Relaxed structures: CaSrTi2O6

Biaxial strain was applied to CaSrTi2O6 in the (001) plane. Positive strain is tensile. The atoms and the rest of the lattice relaxed, so that the only stress is the imposed one.

CaSrTi2O6 (P4mm), unstable to distortion according to a learned potential, relaxed in PBE (VASP):
{"group": "P4mm", "cell": {"a": 3.893, "c": 8.04}, "sites": [["Ca", "1b", 0.5, 0.5, 0.1844], ["O", "1a", 0, 0, 0.2209], ["O", "1a", 0, 0, 0.7271], ["O", "2c", 0, 0.5, 0.4726], ["O", "2c", 0, 0.5, 0.9829], ["Sr", "1b", 0.5, 0.5, 0.6939], ["Ti", "1a", 0, 0, 0.4468], ["Ti", "1a", 0, 0, 0.9557]]}

CaSrTi2O6 (P4mm), -3% biaxial strain in the (001) plane, relaxed in PBE (VASP):
{"group": "P4mm", "cell": {"a": 3.776, "c": 9.015}, "sites": [["Ca", "1b", 0.5, 0.5, 0.1583], ["O", "1a", 0, 0, 0.2321], ["O", "1a", 0, 0, 0.7483], ["O", "2c", 0, 0.5, 0.4821], ["O", "2c", 0, 0.5, 0.9952], ["Sr", "1b", 0.5, 0.5, 0.6698], ["Ti", "1a", 0, 0, 0.4299], ["Ti", "1a", 0, 0, 0.9469]]}

CaSrTi2O6 (P4mm), -1.5% biaxial strain in the (001) plane, relaxed in PBE (VASP):
{"group": "P4mm", "cell": {"a": 3.834, "c": 8.405}, "sites": [["Ca", "1b", 0.5, 0.5, 0.1715], ["O", "1a", 0, 0, 0.225], ["O", "1a", 0, 0, 0.7363], ["O", "2c", 0, 0.5, 0.4779], ["O", "2c", 0, 0.5, 0.989], ["Sr", "1b", 0.5, 0.5, 0.6835], ["Ti", "1a", 0, 0, 0.4386], ["Ti", "1a", 0, 0, 0.9515]]}

CaSrTi2O6 (P4mm), +1.5% biaxial strain in the (001) plane, relaxed in PBE (VASP):
{"group": "P4mm", "cell": {"a": 3.951, "c": 7.871}, "sites": [["Ca", "1b", 0.5, 0.5, 0.1916], ["O", "1a", 0, 0, 0.2191], ["O", "1a", 0, 0, 0.7231], ["O", "2c", 0, 0.5, 0.469], ["O", "2c", 0, 0.5, 0.9795], ["Sr", "1b", 0.5, 0.5, 0.6989], ["Ti", "1a", 0, 0, 0.4514], ["Ti", "1a", 0, 0, 0.9588]]}

CaSrTi2O6 (P4mm), +3% biaxial strain in the (001) plane, relaxed in PBE (VASP):
{"group": "P4mm", "cell": {"a": 4.009, "c": 7.764}, "sites": [["Ca", "1b", 0.5, 0.5, 0.1961], ["O", "1a", 0, 0, 0.2179], ["O", "1a", 0, 0, 0.7206], ["O", "2c", 0, 0.5, 0.4666], ["O", "2c", 0, 0.5, 0.9773], ["Sr", "1b", 0.5, 0.5, 0.7019], ["Ti", "1a", 0, 0, 0.4546], ["Ti", "1a", 0, 0, 0.9611]]}

CaSrTi2O6 (P4mm), +3% biaxial strain in the (001) plane, other dimensions held, relaxed in PBE (VASP):
{"group": "P4mm", "cell": {"a": 4.009, "c": 8.039}, "sites": [["Ca", "1b", 0.5, 0.5, 0.1764], ["O", "1a", 0, 0, 0.2234], ["O", "1a", 0, 0, 0.7303], ["O", "2c", 0, 0.5, 0.4744], ["O", "2c", 0, 0.5, 0.9845], ["Sr", "1b", 0.5, 0.5, 0.6878], ["Ti", "1a", 0, 0, 0.4476], ["Ti", "1a", 0, 0, 0.9568]]}
